Crystal record: CuCd2AlSe4 (I-4)

CuCd2AlSe4 was modelled from CuHg2AlSe4 (I-4) by replacing Hg by Cd.

Method
r2SCAN: meta-GGA DFT (VASP), gave the structure
HSE06: hybrid DFT (VASP), relaxed for itself
PBEsol: plane-wave DFT (Quantum ESPRESSO), relaxed for itself
MACE-MPA-0: machine-learned potential, relaxed for itself

Computing times, on virtual CPUs of a shared Intel Xeon server
Method | k-points | One run
r2SCAN (VASP) | 6×6×6 | not given
PBEsol (Quantum ESPRESSO) | 6×6×6 | 2.3 min on 6 CPUs
TM (VASP) | 6×6×6 | not given
B3PW91 (VASP) | 3×3×3 | not given
HSE06 (VASP) | 3×3×3 | not given
MACE-MPA-0 | n/a | under 1 s on 1 CPU
One run is the wall time to compute the 8-atom cell from scratch, at fixed geometry with those k-points, plus any analysis of its bands, orbitals and charges, which differs between methods. Semilocal runs correct the energies, forces and stresses of B3PW91 (VASP) and HSE06 (VASP) for a coarse k-mesh, and a single run's time leaves them out.

The HSE06 k-mesh is coarse, which can put its gap about 0.05 eV off.

Structure
The crystal is tetragonal (I-4). Its primitive cell in fractional coordinates:
a, b, c = 7.117, 7.117, 7.117 Å; α, β, γ = 131.16°, 131.16°, 71.57°
Al 0.75 0.25 0.5
Cu 0 0 0
Se 0.6611 0.1275 0.0388
Se 0.8725 0.9113 0.5336
Se 0.0887 0.6222 0.9612
Se 0.3778 0.3389 0.4664
Cd 0.5 0.5 0
Cd 0.25 0.75 0.5

Al has 4 Se at 2.40 Å; Cd has 4 Se at 2.65 to 2.67 Å; Cu has 4 Se at 2.43 Å.

Properties
Property | r2SCAN | HSE06 | PBEsol | MACE-MPA-0
Band gap (eV) | 0.88 | 1.65 | 0.41 | n/a
Formation energy (eV/atom) | −0.753 | −0.782 | −0.573 | −0.629
Volume per atom (Å³) | 24.99 | 25.22 | 24.48 | 25.92
Bulk modulus (GPa) | 61 | n/a | 62 | 49
Harmonic-mean electron mass (m_e) | 0.111 | 0.134 | n/a | n/a
Harmonic-mean hole mass (m_e) | 0.36 | 0.37 | n/a | n/a
Shear modulus (GPa) | 22 | n/a | 21 | 17
Debye temperature from elasticity (K) | 232 | n/a | 228 | 208

In r2SCAN the gap is direct; the valence edge is mainly Cu d and Se p; the conduction edge is mainly Se s and Cd s.

Stability
At 0 K, PBEsol finds no imaginary vibration at the zone centre.